Relaxed structures: Sr2RuO4

In Sr2RuO4, a fraction x of the Ru atoms was replaced by Mo. Every composition used one cell of 14 atoms with 2 of these sites, and the atoms and the lattice relaxed.

Sr2RuO4 (I4/mmm), relaxed in PBE (Quantum ESPRESSO):
{"group": "I4/mmm", "cell": {"a": 3.881, "c": 12.885}, "sites": [["O", "4c", 0, 0.5, 0], ["O", "4e", 0, 0, 0.1626], ["Ru", "2a", 0, 0, 0], ["Sr", "4e", 0, 0, 0.3523]]}
